Zn6PAs3 (R-3m)

This crystal was built from Cd6PAs3 (R-3m; itself made from Cd3As2 by substitution) by replacing Cd by Zn.

PBEsol: plane-wave DFT (GPAW), gave the structure
SevenNet-0: machine-learned potential, relaxed for itself
r2SCAN: meta-GGA DFT (our DFT code), relaxed for itself

Computing times, on virtual CPUs of a shared Intel Xeon (Granite Rapids) server
Method | k-points | One run
PBEsol (GPAW) | 5×5×5 | 2.2 min on 2 CPUs
r2SCAN (our DFT code) | 5×5×5 | not given
SevenNet-0 | n/a | 1.3 s on 1 CPU
One run is the wall time to compute the 10-atom cell from scratch, at fixed geometry with those k-points, plus any analysis of its bands, orbitals and charges, which differs between methods.

A machine-learned potential finds that this structure, once disturbed, distorts and gains at least 120 meV per atom. The density of states is a broadened average over interpolated bands, and can be 20% or more from the value at the Fermi level itself. The formation energy's elemental references include orthorhombic P.

The crystal is trigonal (R-3m). Its primitive cell in JSON:
{"lattice_angstrom": [[4.0544, 2.3408, 3.3923], [-4.0544, 2.3408, 3.3923], [0.0, -4.6817, 3.3923]], "species": ["P", "As", "As", "As", "Zn", "Zn", "Zn", "Zn", "Zn", "Zn"], "fractional": [[0.5, 0.5, 0.5], [0.0, 0.0, 0.5], [0.0, 0.5, 0.0], [0.5, 0.0, 0.0], [0.7487, 0.7487, 0.2625], [0.2625, 0.7487, 0.7487], [0.2513, 0.2513, 0.7375], [0.7375, 0.2513, 0.2513], [0.2513, 0.7375, 0.2513], [0.7487, 0.2625, 0.7487]]}

Method | Formation energy (eV/atom) | Volume per atom (Å³) | Bulk modulus (GPa) | Density of states at E_F (states/eV per atom)
PBEsol | 0.054 | 19.32 | n/a | 0.18
SevenNet-0 | −0.032 | 20.51 | 62 | n/a
r2SCAN | −0.049 | 19.54 | n/a | 0.14

It has no band gap in PBEsol, and the states at the Fermi level are mainly As p and Zn s.

At 0 K, SevenNet-0 finds it unstable, with imaginary vibration at the zone centre (down to 57i cm⁻¹). In PBEsol it is unstable against its elements.